Relaxed structures: Nb5Ga3

The outermost plane of Nb on both faces of a (101) film of Nb5Ga3 was replaced by Hf, Ta or W. The film has 40 atoms in its cell. They relaxed, at the in-plane lattice that an earlier step gave it.

A (101) film of Nb5Ga3, about 11 Å thick, relaxed in PBEsol:
40
Lattice="7.6631 -0.0001 0 -0.8225 7.6189 0 0 0 23.5821" pbc="T T F"
Nb 5.594 5.602 6.926
Ga 0.483 6.478 7.009
Ga 1.899 2.771 7.083
Nb 7.452 1.096 7.341
Nb 4.548 2.878 7.349
Ga 4.963 0.108 7.565
Nb 2.931 5.256 7.569
Nb -0.245 4.015 8.144
Nb 2.607 0.645 8.654
Nb 6.509 6.937 9.329
Ga 5.091 4.601 9.365
Nb 5.49 1.967 9.475
Ga 1.228 5.777 9.509
Nb 2.689 3.473 9.733
Ga 0.525 1.865 9.918
Nb 3.675 6.672 10.254
Nb -0.34 4.208 11.044
Ga 3.647 1.338 11.424
Nb 0.642 7.364 11.608
Nb 6.325 1.254 11.791
Ga 2.118 5.104 11.791
Nb 4.524 3.878 11.974
Ga 5.874 6.219 12.158
Nb 1.492 2.563 12.539
Nb 3.511 6.82 13.329
Ga 6.733 3.172 13.664
Nb 0.436 5.496 13.849
Nb 7.124 0.5 14.107
Ga 2.883 4.291 14.073
Ga 2.122 0.387 14.217
Nb 4.292 2.047 14.253
Nb 5.296 5.111 14.928
Nb 1.289 2.637 15.438
Nb 2.183 5.928 16.013
Ga 4.509 7.395 16.017
Nb 6.047 2.358 16.241
Nb -0.356 7.28 16.233
Ga -0.177 4.635 16.499
Ga 3.66 3.625 16.573
Nb 3.063 0.994 16.656

A (101) film of Nb5Ga3, about 11 Å thick, relaxed in r2SCAN:
40
Lattice="7.6631 -0.0001 0 -0.8225 7.6189 0 0 0 23.5821" pbc="T T F"
Nb 5.618 5.546 6.773
Ga 1.93 2.782 7.002
Ga 0.484 6.453 6.96
Nb 7.492 1.081 7.244
Nb 4.578 2.843 7.269
Nb 2.943 5.261 7.504
Ga 5.025 0.06 7.574
Nb -0.231 3.998 8.09
Nb 2.615 0.648 8.587
Ga 5.087 4.593 9.281
Nb 6.512 6.93 9.292
Nb 5.491 1.958 9.454
Ga 1.243 5.78 9.479
Nb 2.689 3.47 9.7
Ga 0.53 1.846 9.895
Nb 3.686 6.66 10.283
Nb -0.349 4.205 11.014
Ga 3.65 1.354 11.411
Nb 0.653 7.363 11.616
Nb 6.335 1.265 11.791
Ga 2.096 5.079 11.791
Nb 4.521 3.889 11.966
Ga 5.889 6.224 12.171
Nb 1.489 2.554 12.568
Nb 3.497 6.829 13.3
Ga 6.713 3.175 13.687
Nb 0.433 5.496 13.882
Nb 7.115 0.5 14.128
Ga 2.885 4.306 14.103
Ga 2.115 0.381 14.301
Nb 4.285 2.049 14.29
Nb 5.298 5.119 14.995
Nb 1.271 2.649 15.492
Ga 4.455 7.452 16.008
Nb 2.186 5.941 16.078
Nb 6.028 2.396 16.338
Nb -0.393 7.306 16.313
Ga 3.636 3.624 16.622
Ga -0.17 4.667 16.581
Nb 3.005 1.012 16.81

A (101) film of Nb5Ga3, about 11 Å thick, with Hf for the outermost Nb, relaxed in PBEsol:
40
Lattice="7.6631 -0.0001 0 -0.8225 7.6189 0 0 0 22.7299" pbc="T T F"
Hf 5.647 5.553 6.237
Ga 1.928 2.746 6.613
Ga 0.508 6.48 6.63
Nb 7.466 1.09 6.912
Nb 4.567 2.815 6.915
Nb 2.914 5.23 7.136
Ga 5.002 0.035 7.211
Nb -0.181 3.973 7.729
Nb 2.631 0.654 8.244
Ga 5.104 4.624 8.843
Nb 6.509 6.953 8.921
Nb 5.496 1.979 9.059
Ga 1.233 5.792 9.093
Nb 2.689 3.497 9.277
Ga 0.54 1.855 9.515
Nb 3.675 6.65 9.892
Nb -0.356 4.206 10.591
Ga 3.637 1.357 10.981
Nb 0.656 7.36 11.202
Nb 6.31 1.237 11.365
Ga 2.085 5.067 11.365
Nb 4.519 3.892 11.527
Ga 5.894 6.212 11.749
Nb 1.491 2.547 12.139
Nb 3.488 6.817 12.838
Ga 6.721 3.185 13.215
Nb 0.46 5.498 13.453
Ga 2.898 4.297 13.637
Nb 7.135 0.507 13.671
Nb 4.308 2.048 13.809
Ga 2.144 0.402 13.887
Nb 5.302 5.136 14.486
Nb 1.241 2.696 15.001
Ga 4.433 7.427 15.519
Nb 2.159 5.909 15.594
Nb 6.039 2.37 15.817
Nb -0.42 7.292 15.815
Ga 3.66 3.651 16.1
Ga -0.205 4.661 16.117
Hf 3.009 1.042 16.493

A (101) film of Nb5Ga3, about 11 Å thick, with Hf for the outermost Nb, relaxed in r2SCAN:
40
Lattice="7.6631 -0.0001 0 -0.8225 7.6189 0 0 0 22.7299" pbc="T T F"
Hf 5.664 5.515 6.111
Ga 1.953 2.749 6.534
Ga 0.484 6.465 6.588
Nb 7.497 1.094 6.821
Nb 4.589 2.793 6.838
Nb 2.908 5.234 7.069
Ga 5.047 0.002 7.185
Nb -0.162 3.959 7.668
Nb 2.638 0.65 8.177
Ga 5.108 4.615 8.766
Nb 6.509 6.952 8.904
Nb 5.496 1.969 9.033
Ga 1.242 5.793 9.066
Nb 2.688 3.495 9.242
Ga 0.547 1.845 9.493
Nb 3.687 6.634 9.895
Nb -0.364 4.203 10.57
Ga 3.643 1.366 10.962
Nb 0.668 7.358 11.206
Nb 6.32 1.249 11.365
Ga 2.07 5.05 11.365
Nb 4.515 3.904 11.524
Ga 5.902 6.218 11.768
Nb 1.489 2.539 12.16
Nb 3.471 6.828 12.835
Ga 6.71 3.192 13.237
Nb 0.458 5.497 13.488
Nb 7.125 0.507 13.697
Ga 2.898 4.307 13.664
Nb 4.308 2.048 13.826
Ga 2.134 0.405 13.963
Nb 5.298 5.143 14.553
Nb 1.225 2.714 15.062
Ga 4.395 7.468 15.545
Nb 2.164 5.903 15.661
Nb 6.04 2.402 15.908
Nb -0.444 7.312 15.892
Ga 3.647 3.625 16.142
Ga -0.205 4.686 16.196
Hf 2.969 1.054 16.619

A (101) film of Nb5Ga3, about 11 Å thick, with Ta for the outermost Nb, relaxed in PBEsol:
40
Lattice="7.6631 -0.0001 0 -0.8225 7.6189 0 0 0 22.7299" pbc="T T F"
Ta 5.6 5.657 6.555
Ga 0.486 6.495 6.57
Ga 1.902 2.751 6.662
Nb 7.428 1.101 6.916
Nb 4.562 2.908 6.906
Ga 4.922 0.132 7.114
Nb 2.921 5.253 7.14
Nb -0.235 4.013 7.713
Nb 2.598 0.638 8.243
Ga 5.093 4.595 8.948
Nb 6.51 6.932 8.911
Nb 5.486 1.968 9.045
Ga 1.226 5.771 9.086
Nb 2.687 3.471 9.307
Ga 0.518 1.873 9.494
Nb 3.673 6.667 9.816
Nb -0.342 4.213 10.623
Ga 3.642 1.327 10.99
Nb 0.63 7.361 11.181
Nb 6.32 1.249 11.365
Ga 2.121 5.106 11.365
Nb 4.522 3.866 11.549
Ga 5.863 6.213 11.74
Nb 1.497 2.561 12.107
Nb 3.506 6.817 12.914
Ga 6.741 3.165 13.236
Nb 0.434 5.494 13.423
Ga 2.877 4.288 13.644
Nb 7.124 0.497 13.685
Ga 2.116 0.388 13.782
Nb 4.288 2.047 13.819
Nb 5.29 5.101 14.487
Nb 1.286 2.647 15.016
Nb 2.181 5.917 15.59
Ga 4.538 7.358 15.616
Nb 6.054 2.334 15.814
Nb -0.327 7.297 15.824
Ga -0.198 4.636 16.067
Ta 3.117 1.006 16.175
Ga 3.677 3.63 16.16

A (101) film of Nb5Ga3, about 11 Å thick, with Ta for the outermost Nb, relaxed in r2SCAN:
40
Lattice="7.6631 -0.0001 0 -0.8225 7.6189 0 0 0 22.7299" pbc="T T F"
Ta 5.618 5.613 6.43
Ga 0.483 6.466 6.516
Ga 1.933 2.767 6.576
Nb 7.47 1.097 6.815
Nb 4.586 2.878 6.825
Ga 4.984 0.1 7.116
Nb 2.93 5.258 7.081
Nb -0.22 3.994 7.668
Nb 2.6 0.638 8.166
Ga 5.09 4.585 8.873
Nb 6.509 6.925 8.867
Nb 5.486 1.959 9.029
Ga 1.237 5.775 9.059
Nb 2.685 3.464 9.278
Ga 0.52 1.852 9.47
Nb 3.685 6.658 9.828
Nb -0.348 4.208 10.599
Ga 3.643 1.335 10.982
Nb 0.635 7.36 11.187
Nb 6.329 1.258 11.365
Ga 2.106 5.09 11.365
Nb 4.521 3.871 11.542
Ga 5.871 6.215 11.748
Nb 1.493 2.556 12.131
Nb 3.496 6.828 12.902
Ga 6.72 3.166 13.26
Nb 0.427 5.491 13.452
Nb 7.116 0.495 13.701
Ga 2.881 4.3 13.671
Ga 2.106 0.384 13.857
Nb 4.281 2.045 13.863
Nb 5.29 5.103 14.564
Nb 1.266 2.66 15.062
Nb 2.185 5.927 15.649
Ga 4.499 7.415 15.614
Nb 6.046 2.375 15.915
Nb -0.359 7.319 15.905
Ga 3.649 3.624 16.214
Ga -0.185 4.669 16.154
Ta 3.071 1.019 16.3

A (101) film of Nb5Ga3, about 11 Å thick, with W for the outermost Nb, relaxed in PBEsol:
40
Lattice="7.6631 -0.0001 0 -0.8225 7.6189 0 0 0 22.7299" pbc="T T F"
Ga 0.391 6.518 6.524
Ga 1.858 2.781 6.685
W 5.521 5.796 6.823
Ga 4.808 0.241 6.935
Nb 7.368 1.139 6.948
Nb 4.534 3.003 6.902
Nb 2.9 5.316 7.137
Nb -0.291 4.054 7.68
Nb 2.549 0.628 8.212
Nb 5.472 1.963 9.007
Ga 5.102 4.574 9.034
Nb 6.517 6.938 8.953
Ga 1.213 5.751 9.086
Nb 2.685 3.461 9.311
Ga 0.498 1.902 9.494
Nb 3.672 6.684 9.694
Nb -0.327 4.228 10.66
Ga 3.639 1.29 10.976
Nb 0.595 7.358 11.183
Nb 6.316 1.244 11.365
Ga 2.166 5.157 11.365
Nb 4.523 3.831 11.547
Ga 5.826 6.206 11.754
Nb 1.51 2.579 12.07
Nb 3.522 6.818 13.036
Ga 6.772 3.149 13.236
Nb 0.424 5.49 13.419
Ga 2.859 4.273 13.644
Ga 2.094 0.394 13.696
Nb 7.121 0.482 13.723
Nb 4.292 2.055 13.777
Nb 5.285 5.051 14.517
Nb 1.333 2.596 15.05
Nb 2.246 5.903 15.593
Nb 6.098 2.279 15.782
Nb -0.23 7.28 15.828
Ga 4.658 7.256 15.795
W 3.264 0.942 15.907
Ga -0.163 4.596 16.045
Ga 3.71 3.539 16.206

A (101) film of Nb5Ga3, about 11 Å thick, with W for the outermost Nb, relaxed in r2SCAN:
40
Lattice="7.6631 -0.0001 0 -0.8225 7.6189 0 0 0 22.7299" pbc="T T F"
Ga 0.404 6.487 6.474
Ga 1.887 2.802 6.589
W 5.549 5.728 6.709
Nb 4.544 2.973 6.824
Ga 4.886 0.208 6.949
Nb 7.429 1.132 6.857
Nb 2.903 5.309 7.098
Nb -0.272 4.038 7.648
Nb 2.556 0.635 8.129
Nb 6.501 6.927 8.895
Nb 5.474 1.958 8.984
Ga 5.09 4.564 8.964
Ga 1.215 5.767 9.067
Nb 2.674 3.456 9.285
Ga 0.503 1.874 9.469
Nb 3.68 6.674 9.703
Nb -0.333 4.218 10.636
Ga 3.646 1.301 10.973
Nb 0.606 7.362 11.193
Nb 6.326 1.255 11.365
Ga 2.152 5.141 11.365
Nb 4.526 3.842 11.537
Ga 5.837 6.214 11.757
Nb 1.501 2.571 12.094
Nb 3.512 6.825 13.027
Ga 6.744 3.151 13.261
Nb 0.42 5.479 13.445
Nb 7.116 0.484 13.746
Ga 2.875 4.277 13.663
Ga 2.085 0.382 13.765
Nb 4.283 2.038 13.835
Nb 5.291 5.059 14.601
Nb 1.315 2.613 15.082
Nb 2.239 5.906 15.632
Ga 4.617 7.33 15.781
Nb 6.086 2.339 15.873
Nb -0.261 7.287 15.906
W 3.194 0.963 16.021
Ga -0.145 4.626 16.141
Ga 3.677 3.548 16.256
